Relaxed structures: MgZn4S5

Biaxial strain was applied to MgZn4S5 in the (0001) plane. Positive strain is tensile. Indices refer to the conventional cell of the ordered crystal (R3m). The atoms and the rest of the lattice relaxed, so that the only stress is the imposed one.

MgZn4S5 (R3m), +0.5% biaxial strain in the (0001) plane, relaxed in PBE (VASP):
{"group": "R3m", "cell": {"a": 3.901, "c": 47.559}, "sites": [["Mg", "3a", 0, 0, 0.7332], ["S", "3a", 0, 0, 0.0481], ["S", "3a", 0, 0, 0.3158], ["S", "3a", 0, 0, 0.5178], ["S", "3a", 0, 0, 0.7851], ["S", "3a", 0, 0, 0.9167], ["Zn", "3a", 0, 0, 0.2661], ["Zn", "3a", 0, 0, 0.4681], ["Zn", "3a", 0, 0, 0.8671], ["Zn", "3a", 0, 0, 0.9985]]}

MgZn4S5 (R3m), +1% biaxial strain in the (0001) plane, relaxed in PBE (VASP):
{"group": "R3m", "cell": {"a": 3.92, "c": 47.415}, "sites": [["Mg", "3a", 0, 0, 0.2669], ["S", "3a", 0, 0, 0.0832], ["S", "3a", 0, 0, 0.2148], ["S", "3a", 0, 0, 0.4821], ["S", "3a", 0, 0, 0.6841], ["S", "3a", 0, 0, 0.9518], ["Zn", "3a", 0, 0, 0.0015], ["Zn", "3a", 0, 0, 0.133], ["Zn", "3a", 0, 0, 0.5319], ["Zn", "3a", 0, 0, 0.734]]}

MgZn4S5 (R3m), +1.5% biaxial strain in the (0001) plane, other dimensions held, relaxed in PBE (VASP):
{"group": "R3m", "cell": {"a": 3.94, "c": 47.705}, "sites": [["Mg", "3a", 0, 0, 0.7331], ["S", "3a", 0, 0, 0.0482], ["S", "3a", 0, 0, 0.3159], ["S", "3a", 0, 0, 0.5179], ["S", "3a", 0, 0, 0.7852], ["S", "3a", 0, 0, 0.9168], ["Zn", "3a", 0, 0, 0.2661], ["Zn", "3a", 0, 0, 0.4681], ["Zn", "3a", 0, 0, 0.867], ["Zn", "3a", 0, 0, 0.9985]]}
